Relaxed structures: LaCu5

One point defect at a time was put into LaCu5: Cu vacancy (6-fold site); Cu interstitial. The perfect cell has 36 atoms. Its lattice was held, and the atoms relaxed.

A neutral Cu vacancy (6-fold site) in LaCu5 (P6/mmm), 36-atom cell, relaxed in r2SCAN (VASP):
{"group": "P-62m", "cell": {"a": 8.913, "c": 8.149}, "sites": [["Cu", "1b", 0, 0, 0.5], ["Cu", "2c", "1/3", "2/3", 0], ["Cu", "2d", "1/3", "2/3", 0.5], ["Cu", "3f", 0, 0.6498, 0], ["Cu", "3g", 0, 0.6635, 0.5], ["Cu", "6i", 0, 0.8324, 0.2521], ["Cu", "12l", 0.1665, 0.6652, 0.2496], ["La", "3f", 0, 0.3136, 0], ["La", "3g", 0, 0.3331, 0.5]]}

A neutral Cu vacancy (6-fold site) in LaCu5 (P6/mmm), 36-atom cell, relaxed in PBEsol (VASP):
{"group": "P-62m", "cell": {"a": 8.824, "c": 8.115}, "sites": [["Cu", "1b", 0, 0, 0.5], ["Cu", "2c", "1/3", "2/3", 0], ["Cu", "2d", "1/3", "2/3", 0.5], ["Cu", "3f", 0, 0.6497, 0], ["Cu", "3g", 0, 0.6641, 0.5], ["Cu", "6i", 0, 0.8328, 0.2509], ["Cu", "12l", 0.1665, 0.6652, 0.2498], ["La", "3f", 0, 0.3137, 0], ["La", "3g", 0, 0.333, 0.5]]}

A neutral Cu interstitial in LaCu5 (P6/mmm), 36-atom cell, relaxed in r2SCAN (VASP):
{"group": "P6mm", "cell": {"a": 8.913, "c": 8.149}, "sites": [["Cu", "1a", 0, 0, 0.8058], ["Cu", "3c", 0, 0.5, 0.2406], ["Cu", "3c", 0, 0.5, 0.75], ["Cu", "6d", 0, 0.3205, 0.993], ["Cu", "6d", 0, 0.3361, 0.4934], ["Cu", "6e", 0.1638, 0.3276, 0.7433], ["Cu", "6e", 0.1762, 0.3525, 0.2502], ["La", "1a", 0, 0, 0.1127], ["La", "1a", 0, 0, 0.491], ["La", "2b", "1/3", "2/3", 0.5174], ["La", "2b", "1/3", "2/3", 0.9989]]}

A neutral Cu interstitial in LaCu5 (P6/mmm), 36-atom cell, relaxed in PBEsol (VASP):
{"group": "P6mm", "cell": {"a": 8.824, "c": 8.115}, "sites": [["Cu", "1a", 0, 0, 0.8112], ["Cu", "3c", 0, 0.5, 0.2387], ["Cu", "3c", 0, 0.5, 0.7504], ["Cu", "6d", 0, 0.3186, 0.9927], ["Cu", "6d", 0, 0.3368, 0.4931], ["Cu", "6e", 0.1644, 0.3288, 0.7423], ["Cu", "6e", 0.1764, 0.3529, 0.2503], ["La", "1a", 0, 0, 0.1192], ["La", "1a", 0, 0, 0.4942], ["La", "2b", "1/3", "2/3", 0.5171], ["La", "2b", "1/3", "2/3", 0.9985]]}
